Computed properties of Sr2In2O5 (C2/m)

The starting structure is a calculated one from the Alexandria database (agm003316733).

Method
Structure relaxed by r2SCAN in our DFT code. Also run on that structure: the hybrid HSE06 (our DFT code). Relaxed separately: PBEsol (our DFT code).

Computing times, on virtual CPUs of a shared AMD EPYC server
Method | k-points | One run
r2SCAN (our DFT code) | 7×7×5 | 51 s on 1 CPU
PBEsol (our DFT code) | 7×7×5 | 40 s on 1 CPU
MS-PBEl (VASP) | 7×7×5 | not given
r2SCAN+D3(BJ)-ATM (our DFT code) | 7×7×5 | 29 s on 1 CPU
HSE06 (our DFT code) | 4×4×3 | 46 s on 1 CPU
M06-SX (VASP) | 4×4×3 | not given
HSE06+BSE (VASP) | 6×6×4 | not given
One run is the wall time to compute the 9-atom cell from scratch, at fixed geometry with those k-points, plus any analysis of its bands, orbitals and charges, which differs between methods. The time of a method with +BSE in its name includes its semilocal bands and screening, but not the run whose gap it borrows.

For the thermal conductivity, force constants were fitted to randomly displaced supercells, with k-meshes of their own, for the phonons' Boltzmann equation with three-phonon, four-phonon and isotope scattering. The crystal is perfect, ordered and at its 0 K volume, and conduction and scattering by electrons are left out. With r2SCAN or PBEsol, half of about 90 measured crystals came within a fifth and nine in ten within a factor of 2, not counting the softest and most anharmonic, for which no value is given. Heat that tunnels between modes is added, by Wigner's formula. A learned potential lacks long-range dipole forces, and is typically 10 to 25% from DFT.

Properties
Property | Method and value
Band gap (eV) | r2SCAN gives 2.22, HSE06 gives 3.03, PBEsol gives 1.66
Formation energy (eV/atom) | r2SCAN gives −2.319, PBEsol gives −2.140
Volume per atom (Å³) | r2SCAN gives 14.80, PBEsol gives 14.68
Mean lattice thermal conductivity at 300 K (W/(m K)) | r2SCAN gives 5.84, PBEsol gives 5.36

In r2SCAN the gap is indirect; the valence edge is mainly O p. Excitons were added by the Bethe-Salpeter equation (HSE06+BSE, in VASP), on r2SCAN bands moved rigidly to the gap of HSE06. The equation's k-mesh and limited bands can put its refractive index 5% off, or 10% near the absorption edge. HSE06's gap is often 1 to 3 eV too narrow in a wide-gap crystal, and about 1 eV in a thin film, which puts the excitons too low by as much, and an index up to 15% too high. In HSE06+BSE, the mean refractive index at 589 nm is 2.17.

Stability
At 0 K, r2SCAN finds no imaginary vibration at the zone centre.

Structure
Monoclinic, C2/m (No. 12), with a = 11.621 Å, b = 4.124 Å, c = 6.694 Å, β = 123.8°
O 2a (0, 0, 0), 4i (0.1220, 0, 0.500), 4i (0.3497, 0, 0.083)
Sr 4i (0.6243, 0, 0.275)
In 4i (0.1117, 0, 0.808)